Relaxed structures: NbIrGe

In NbIrGe, every Ge atom was replaced by Si or Pb. Each began in the structure of NbIrGe, and the atoms and the lattice relaxed within its symmetry.

NbIrGe (F-43m), relaxed in r2SCAN+SOC (VASP):
{"group": "F-43m", "cell": {"a": 6.002}, "sites": [["Ge", "4b", 0, 0, 0.5], ["Ir", "4c", 0.25, 0.25, 0.25], ["Nb", "4a", 0, 0, 0]]}

NbIrGe (F-43m), relaxed in PBE0+SOC (our DFT code):
{"group": "F-43m", "cell": {"a": 5.963}, "sites": [["Ge", "4b", 0, 0, 0.5], ["Ir", "4c", 0.25, 0.25, 0.25], ["Nb", "4a", 0, 0, 0]]}

NbIrSi (F-43m), relaxed in r2SCAN+SOC (VASP):
{"group": "F-43m", "cell": {"a": 5.935}, "sites": [["Ir", "4c", 0.25, 0.25, 0.25], ["Nb", "4a", 0, 0, 0], ["Si", "4b", 0, 0, 0.5]]}

NbIrSi (F-43m), relaxed in PBE0+SOC (our DFT code):
{"group": "F-43m", "cell": {"a": 5.895}, "sites": [["Ir", "4c", 0.25, 0.25, 0.25], ["Nb", "4a", 0, 0, 0], ["Si", "4b", 0, 0, 0.5]]}

NbIrSi (F-43m), relaxed in optB88-vdW (CP2K):
{"group": "F-43m", "cell": {"a": 5.96}, "sites": [["Ir", "4c", 0.25, 0.25, 0.25], ["Nb", "4a", 0, 0, 0], ["Si", "4b", 0, 0, 0.5]]}

NbIrPb (F-43m), relaxed in r2SCAN+SOC (VASP):
{"group": "F-43m", "cell": {"a": 6.297}, "sites": [["Ir", "4c", 0.25, 0.25, 0.25], ["Nb", "4a", 0, 0, 0], ["Pb", "4b", 0, 0, 0.5]]}

NbIrPb (F-43m), relaxed in PBE0+SOC (our DFT code):
{"group": "F-43m", "cell": {"a": 6.253}, "sites": [["Ir", "4c", 0.25, 0.25, 0.25], ["Nb", "4a", 0, 0, 0], ["Pb", "4b", 0, 0, 0.5]]}

NbIrPb (F-43m), relaxed in optB88-vdW (CP2K):
{"group": "F-43m", "cell": {"a": 6.368}, "sites": [["Ir", "4c", 0.25, 0.25, 0.25], ["Nb", "4a", 0, 0, 0], ["Pb", "4b", 0, 0, 0.5]]}

NbIrSi (F-43m), held on the lattice of NbIrGe, relaxed in r2SCAN+SOC (VASP):
{"group": "F-43m", "cell": {"a": 6.003}, "sites": [["Ir", "4c", 0.25, 0.25, 0.25], ["Nb", "4a", 0, 0, 0], ["Si", "4b", 0, 0, 0.5]]}

NbIrSi (F-43m), held on the lattice of NbIrGe, relaxed in PBE0+SOC (our DFT code):
{"group": "F-43m", "cell": {"a": 5.963}, "sites": [["Ir", "4c", 0.25, 0.25, 0.25], ["Nb", "4a", 0, 0, 0], ["Si", "4b", 0, 0, 0.5]]}

NbIrSi (F-43m), held on the lattice of NbIrGe, relaxed in optB88-vdW (CP2K):
{"group": "F-43m", "cell": {"a": 6.042}, "sites": [["Ir", "4c", 0.25, 0.25, 0.25], ["Nb", "4a", 0, 0, 0], ["Si", "4b", 0, 0, 0.5]]}
